Relaxed structures: Na3Pb2

Films of Na3Pb2 with (110) faces were cut to different thicknesses. Each has the bulk's composition, and bare surfaces. Indices refer to the conventional cell of the ordered crystal (C2/m). The in-plane lattice was held at the bulk's, and all atoms relaxed.

The (110) surface of Na3Pb2 (C2/m), 5.1 Å film, relaxed in LDA (VASP):
5
Lattice="3.551 0.0115 0 -0.0397 8.0551 0 0 0 16.6927" pbc="T T F"
Na -0.017 6.62 6.452
Pb 1.767 4.332 7.681
Na 0.006 1.772 8.346
Pb 1.756 7.278 9.012
Na -0.011 4.978 10.241

The (110) surface of Na3Pb2 (C2/m), 10.1 Å film, relaxed in LDA (VASP):
10
Lattice="3.551 0.0115 0 -0.0397 8.0551 0 0 0 21.7433" pbc="T T F"
Na 0 4.667 7.179
Na 0.019 0.645 7.492
Pb 1.783 2.919 9.148
Pb 1.767 6.433 9.142
Na 0.018 0.64 10.643
Na 0 4.675 11.101
Pb 1.785 2.407 12.595
Pb 1.762 6.948 12.601
Na -0.002 4.67 14.251
Na 0.018 0.648 14.564

The (110) surface of Na3Pb2 (C2/m), 15.2 Å film, relaxed in LDA (VASP):
15
Lattice="3.551 0.0115 0 -0.0397 8.0551 0 0 0 26.7938" pbc="T T F"
Na -0.01 6.783 6.469
Pb 1.773 4.479 7.617
Na 0.007 1.841 8.13
Pb 1.763 7.292 9.175
Na -0.003 4.759 10.284
Na 0.027 0.638 11.465
Pb 1.773 6.192 12.591
Na 0.012 3.543 13.397
Pb 1.802 0.906 14.203
Na -0.003 6.448 15.329
Na 0.026 2.327 16.509
Pb 1.772 7.86 17.618
Na 0.017 5.246 18.664
Pb 1.801 2.619 19.177
Na 0.034 0.303 20.325
